Relaxed structures: Ba3Zn4Ge2

Films of Ba3Zn4Ge2 with (110) faces were cut to different thicknesses. Each has the bulk's composition, and bare surfaces. Indices refer to the conventional cell of the ordered crystal (C2/m). The in-plane lattice was held at the bulk's, and all atoms relaxed.

The (110) surface of Ba3Zn4Ge2 (C2/m), 4.1 Å film, relaxed in r2SCAN:
9
Lattice="9.1703 0.0156 0 -0.7584 6.5737 0 0 0 16.1942" pbc="T T F"
Ba 4.21 4.339 6.094
Ge 6.215 0.27 7.614
Zn 3.512 0.495 7.768
Zn 1.314 4.869 8.021
Ba 0.003 1.504 8.097
Zn 7.103 4.729 8.173
Zn 5.664 2.529 8.426
Ge 2.96 2.754 8.58
Ba 4.207 5.258 10.1

The (110) surface of Ba3Zn4Ge2 (C2/m), 4.1 Å film, relaxed in PBEsol:
9
Lattice="9.0277 -0.0016 0 -0.7587 6.4703 0 0 0 16.1942" pbc="T T F"
Ba 4.128 4.191 6.147
Ge 6.125 0.267 7.541
Zn 3.445 0.472 7.72
Zn 1.207 4.791 8.029
Ba 0 1.48 8.097
Zn 7.062 4.638 8.166
Zn 5.582 2.487 8.474
Ge 2.902 2.692 8.653
Ba 4.141 5.238 10.047

The (110) surface of Ba3Zn4Ge2 (C2/m), 8.2 Å film, relaxed in r2SCAN:
18
Lattice="9.1703 0.0156 0 -0.7584 6.5737 0 0 0 20.3138" pbc="T T F"
Ba 2.778 5.251 6.632
Ge 5.965 5.959 6.555
Zn 8.108 5.122 7.223
Ba -0.167 1.683 8.018
Zn 3.432 1.889 8.05
Zn 5.715 0.711 8.336
Zn 0.314 4.912 9.281
Ba 5.823 4.152 9.476
Ge 2.407 3.565 9.627
Ge 6.771 0.964 10.687
Ba 3.355 0.376 10.838
Zn 8.106 6.19 11.033
Zn 3.463 3.818 11.978
Zn 5.746 2.64 12.264
Ba 0.174 2.83 12.296
Zn 0.311 5.98 13.091
Ba 5.642 5.851 13.682
Ge 2.454 5.143 13.759

The (110) surface of Ba3Zn4Ge2 (C2/m), 8.2 Å film, relaxed in PBEsol:
18
Lattice="9.0277 -0.0016 0 -0.7587 6.4703 0 0 0 20.3138" pbc="T T F"
Ge 5.831 5.794 6.56
Ba 2.681 5.125 6.702
Zn 7.988 4.996 7.233
Ba -0.165 1.638 8.038
Zn 3.382 1.846 8.04
Zn 5.617 0.674 8.34
Zn 0.297 4.822 9.299
Ba 5.735 4.065 9.489
Ge 2.364 3.491 9.658
Ge 6.663 0.948 10.656
Ba 3.292 0.374 10.825
Zn 7.971 6.087 11.015
Zn 3.41 3.765 11.973
Zn 5.645 2.594 12.273
Ba 0.165 2.803 12.276
Zn 0.28 5.914 13.08
Ba 5.587 5.785 13.611
Ge 2.437 5.116 13.754

The (110) surface of Ba3Zn4Ge2 (C2/m), 12.4 Å film, relaxed in r2SCAN:
27
Lattice="9.1703 0.0156 0 -0.7584 6.5737 0 0 0 24.4335" pbc="T T F"
Ba 2.814 5.218 6.596
Ge 5.967 5.912 6.552
Zn 8.14 5.076 7.105
Ba -0.115 1.655 7.93
Zn 3.452 1.827 8.129
Zn 5.771 0.69 8.337
Zn 0.385 4.977 9.151
Ba 5.84 4.11 9.478
Ge 2.417 3.556 9.643
Ge 6.831 1.02 10.628
Ba 3.334 0.269 10.914
Zn 8.262 6.298 10.973
Zn 3.477 3.642 11.968
Ba 0.005 3.009 12.217
Zn 5.704 2.391 12.466
Ba 5.847 5.764 13.519
Zn 0.16 6.308 13.46
Ge 2.35 5.013 13.806
Ge 6.764 2.477 14.791
Ba 3.34 1.923 14.955
Zn 8.796 1.056 15.282
Zn 3.409 5.343 16.096
Zn 5.729 4.206 16.304
Ba 0.125 4.362 16.504
Zn 1.041 0.957 17.328
Ba 6.366 0.815 17.837
Ge 3.213 0.121 17.881

The (110) surface of Ba3Zn4Ge2 (C2/m), 12.4 Å film, relaxed in PBEsol:
27
Lattice="9.0277 -0.0016 0 -0.7587 6.4703 0 0 0 24.4335" pbc="T T F"
Ge 5.837 5.776 6.573
Ba 2.722 5.08 6.681
Zn 8.015 4.96 7.143
Ba -0.124 1.62 7.985
Zn 3.373 1.753 8.144
Zn 5.653 0.646 8.365
Zn 0.365 4.902 9.194
Ba 5.741 4.024 9.503
Ge 2.36 3.47 9.681
Ge 6.716 0.985 10.629
Ba 3.29 0.26 10.941
Zn 8.125 6.19 10.994
Zn 3.414 3.57 11.974
Ba -0.001 2.961 12.217
Zn 5.613 2.35 12.459
Zn 0.143 6.2 13.44
Ba 5.737 5.66 13.493
Ge 2.31 4.935 13.804
Ge 6.666 2.45 14.752
Ba 3.285 1.896 14.931
Zn 8.661 1.018 15.239
Zn 3.374 5.273 16.068
Zn 5.654 4.167 16.29
Ba 0.123 4.301 16.449
Zn 1.012 0.96 17.291
Ba 6.305 0.84 17.753
Ge 3.19 0.144 17.86

The (110) surface of Ba3Zn4Ge2 (C2/m), 16.5 Å film, relaxed in r2SCAN:
36
Lattice="9.1703 0.0156 0 -0.7584 6.5737 0 0 0 28.5531" pbc="T T F"
Ge 5.944 5.949 6.494
Ba 2.803 5.232 6.579
Zn 8.099 5.102 7.109
Ba -0.125 1.686 7.907
Zn 3.424 1.82 8.09
Zn 5.775 0.678 8.323
Zn 0.372 4.993 9.146
Ba 5.834 4.103 9.451
Ge 2.435 3.59 9.625
Ge 6.808 0.985 10.626
Ba 3.358 0.289 10.88
Zn 8.223 6.299 10.977
Zn 3.487 3.659 11.963
Ba 0.021 3.044 12.153
Zn 5.743 2.376 12.463
Zn 0.201 6.349 13.349
Ba 5.843 5.69 13.573
Ge 2.357 5.043 13.814
Ge 6.826 2.494 14.739
Ba 3.341 1.847 14.98
Zn 8.982 1.188 15.204
Zn 3.441 5.161 16.09
Ba -0.008 4.478 16.4
Zn 5.696 3.878 16.59
Zn 0.96 1.238 17.576
Ba 6.583 0.675 17.673
Ge 2.375 6.552 17.928
Ge 6.748 3.947 18.928
Ba 3.349 3.434 19.102
Zn 8.811 2.544 19.407
Zn 4.166 0.285 20.23
Zn 5.759 5.718 20.463
Ba 0.137 5.836 20.646
Zn 1.084 2.435 21.444
Ba 6.38 2.305 21.974
Ge 3.239 1.588 22.059

The (110) surface of Ba3Zn4Ge2 (C2/m), 16.5 Å film, relaxed in PBEsol:
36
Lattice="9.0277 -0.0016 0 -0.7587 6.4703 0 0 0 28.5531" pbc="T T F"
Ge 5.814 5.799 6.532
Ba 2.712 5.079 6.684
Zn 7.976 4.977 7.161
Ba -0.139 1.635 7.991
Zn 3.353 1.735 8.14
Zn 5.651 0.622 8.368
Zn 0.354 4.908 9.202
Ba 5.738 4.007 9.499
Ge 2.381 3.496 9.678
Ge 6.685 0.934 10.648
Ba 3.304 0.266 10.936
Zn 8.084 6.173 11.009
Zn 3.419 3.57 11.989
Ba 0.005 2.982 12.172
Zn 5.641 2.329 12.474
Zn 0.175 6.233 13.357
Ba 5.736 5.598 13.571
Ge 2.307 4.934 13.827
Ge 6.72 2.466 14.726
Ba 3.291 1.802 14.982
Zn 8.851 1.167 15.196
Zn 3.385 5.071 16.079
Ba -0.006 4.419 16.381
Zn 5.607 3.83 16.564
Zn 0.943 1.227 17.545
Ba 6.481 0.664 17.617
Ge 2.342 6.466 17.905
Ge 6.646 3.904 18.875
Ba 3.288 3.393 19.054
Zn 8.672 2.492 19.351
Zn 4.134 0.308 20.186
Zn 5.673 5.665 20.413
Ba 0.138 5.767 20.562
Zn 1.05 2.423 21.392
Ba 6.314 2.321 21.869
Ge 3.212 1.601 22.021
